Relaxed structures: Hf2Si

The outermost plane of Si on both faces of a (101) film of Hf2Si was replaced by Al, Ga or Ge. The film has 15 atoms in its cell. They relaxed, at the in-plane lattice that an earlier step gave it.

A (101) film of Hf2Si, about 10 Å thick, relaxed in LDA (VASP):
15
Lattice="5.232 -0.0008 0 -1.2472 5.0812 0 0 0 21.7555" pbc="T T F"
Hf 1.978 1.306 6.643
Si 4.61 0.493 6.805
Hf -0.53 3.214 7.329
Hf 2.019 3.786 8.465
Si 3.408 1.431 8.884
Hf 0.794 0.677 9.216
Hf -0.507 3.19 10.501
Si 2.117 2.445 10.878
Hf 3.465 0.074 11.255
Hf 0.715 0.739 12.54
Si 0.824 3.458 12.872
Hf 3.443 2.67 13.29
Hf 3.494 0.058 14.427
Si -0.374 4.402 14.951
Hf 1.044 2.039 15.113

A (101) film of Hf2Si, about 10 Å thick, with Al for the outermost Si, relaxed in LDA (VASP):
15
Lattice="5.232 -0.0008 0 -1.2472 5.0812 0 0 0 21.47" pbc="T T F"
Al 4.576 0.429 6.454
Hf 2.009 1.547 6.451
Hf -0.503 3.178 7.222
Hf 2.022 3.772 8.383
Si 3.381 1.401 8.717
Hf 0.772 0.657 9.035
Hf -0.519 3.172 10.35
Si 2.085 2.404 10.735
Hf 3.451 0.059 11.12
Hf 0.701 0.713 12.435
Si 0.802 3.424 12.753
Hf 3.428 2.669 13.087
Hf 3.453 0.075 14.248
Hf 1.27 2.126 15.019
Al -0.427 4.354 15.016

A (101) film of Hf2Si, about 10 Å thick, with Ga for the outermost Si, relaxed in LDA (VASP):
15
Lattice="5.232 -0.0008 0 -1.2472 5.0812 0 0 0 21.47" pbc="T T F"
Ga 4.619 0.462 6.521
Hf 2.036 1.398 6.478
Hf -0.525 3.191 7.205
Hf 2.012 3.779 8.346
Si 3.392 1.42 8.744
Hf 0.786 0.658 9.057
Hf -0.513 3.182 10.35
Si 2.1 2.424 10.735
Hf 3.459 0.067 11.12
Hf 0.698 0.726 12.413
Si 0.817 3.439 12.726
Hf 3.437 2.661 13.124
Hf 3.47 0.057 14.265
Ga -0.405 4.403 14.95
Hf 1.119 2.117 14.992

A (101) film of Hf2Si, about 10 Å thick, with Ge for the outermost Si, relaxed in LDA (VASP):
15
Lattice="5.232 -0.0008 0 -1.2472 5.0812 0 0 0 21.47" pbc="T T F"
Hf 2 1.307 6.498
Ge 4.632 0.465 6.555
Hf -0.519 3.202 7.199
Hf 2.023 3.786 8.32
Si 3.398 1.434 8.756
Hf 0.791 0.679 9.072
Hf -0.508 3.19 10.354
Si 2.115 2.443 10.735
Hf 3.466 0.074 11.116
Hf 0.717 0.737 12.398
Si 0.83 3.448 12.714
Hf 3.441 2.673 13.15
Hf 3.48 0.066 14.271
Ge -0.405 4.416 14.915
Hf 1.04 2.061 14.972
